TiTaNb2Ru8 (R3m)

TiTaNb2Ru8 was built from TiTaNb2Co8 (R3m; itself made from NbCo2 by substitution) by replacing Co by Ru.

r2SCAN: meta-GGA DFT (VASP), gave the structure
PET-OMat-S: machine-learned potential, relaxed for itself

Computing times, on virtual CPUs of a shared Intel Xeon server
Method | k-points | One run
r2SCAN (VASP) | 8×8×8 | 5.1 min on 16 CPUs
r2SCAN+rVV10 (VASP) | 8×8×8 | 11 min on 8 CPUs
PET-OMat-S | n/a | under 1 s on 1 CPU
One run is the wall time to compute the 12-atom cell from scratch, at fixed geometry with those k-points, plus any analysis of its bands, orbitals and charges, which differs between methods.

A machine-learned potential finds that this structure, once disturbed, distorts and gains at least 46 meV per atom. The density of states is a broadened average over interpolated bands, and can be 20% or more from the value at the Fermi level itself.

The crystal is trigonal (R3m). Its primitive cell in POSCAR format:
TiTaNb2Ru8
1.0
2.5343 -4.3896 0
-2.5343 -4.3896 0
0 2.9264 -8.2728
Ti Ru Nb Ta
1 8 2 1
Direct
0.0006 0.0006 0.0019
0.9377 0.9377 0.3128
0.9377 0.4375 0.3128
0.6873 0.6873 0.062
0.4375 0.9377 0.3128
0.438 0.438 0.8126
0.438 0.9366 0.8126
0.1875 0.1875 0.5624
0.9366 0.438 0.8126
0.3744 0.3744 0.1232
0.4993 0.4993 0.4978
0.8755 0.8755 0.6265

At 0 K, PET-OMat-S finds it unstable, with imaginary vibration at the zone centre (down to 76i cm⁻¹).

Property | r2SCAN | PET-OMat-S
Formation energy (eV/atom) | −0.083 | −0.054
Volume per atom (Å³) | 15.34 | 15.58
Density of states within 0.4 eV of E_F (states/eV per atom) | 1.13 | n/a

It has no band gap in r2SCAN, and the states at the Fermi level are mainly Ru d.